Crystal record: NaCu3S2 (C2/m)

NaCu3S2 was derived from KCu3S2 (C2/m) by replacing K by Na.

Method
Structure relaxed by PBEsol in the program VASP. Also run on that structure: the hybrid HSE03 (VASP) and r2SCAN (Quantum ESPRESSO). Relaxed separately: the machine-learned potential PET-MAD-S 1.6.

Computing times, on virtual CPUs of a shared server
Method | k-points | One run
PBEsol (VASP) | 6×6×3 | not given
r2SCAN (Quantum ESPRESSO) | 6×6×3 | 5.6 min on 16 CPUs
HSE03 (VASP) | 4×4×2 | not given
PET-MAD-S 1.6 | n/a | under 1 s on 1 CPU
One run is the wall time to compute the 12-atom cell from scratch, at fixed geometry with those k-points, plus any analysis of its bands, orbitals and charges, which differs between methods.

The formation energy's elemental references include the S8 molecule.

Structure
data_NaCu3S2
_symmetry_space_group_name_H-M 'C2/m'
_symmetry_Int_Tables_number 12
_cell_length_a 14.316
_cell_length_b 3.779
_cell_length_c 8.034
_cell_angle_alpha 90
_cell_angle_beta 118.64
_cell_angle_gamma 90
loop_
_atom_site_label
_atom_site_fract_x
_atom_site_fract_y
_atom_site_fract_z
S1 0.5037 0 0.211
S2 0.204 0 0.6968
Na1 0.1358 0 0.0604
Cu1 0.3171 0 0.5822
Cu2 0.054 0 0.3994
Cu3 0.4009 0 0.3517

Properties
Property | Method and value
Band gap (eV) | PBEsol gives 0.27, HSE03 gives 1.14, r2SCAN gives 0.65
Formation energy (eV/atom) | PBEsol gives −0.444, PET-MAD-S 1.6 gives −0.532
Volume per atom (Å³) | PBEsol gives 15.89, PET-MAD-S 1.6 gives 16.40
Bulk modulus (GPa) | PBEsol gives 52, PET-MAD-S 1.6 gives 49
Shear modulus (GPa) | PBEsol gives 17, PET-MAD-S 1.6 gives 17
Debye temperature from elasticity (K) | PBEsol gives 253, PET-MAD-S 1.6 gives 251
Highest TO phonon at Γ (cm⁻¹) | PBEsol gives 327, PET-MAD-S 1.6 gives 314

Stability
At 0 K, PBEsol finds no imaginary vibration at the zone centre.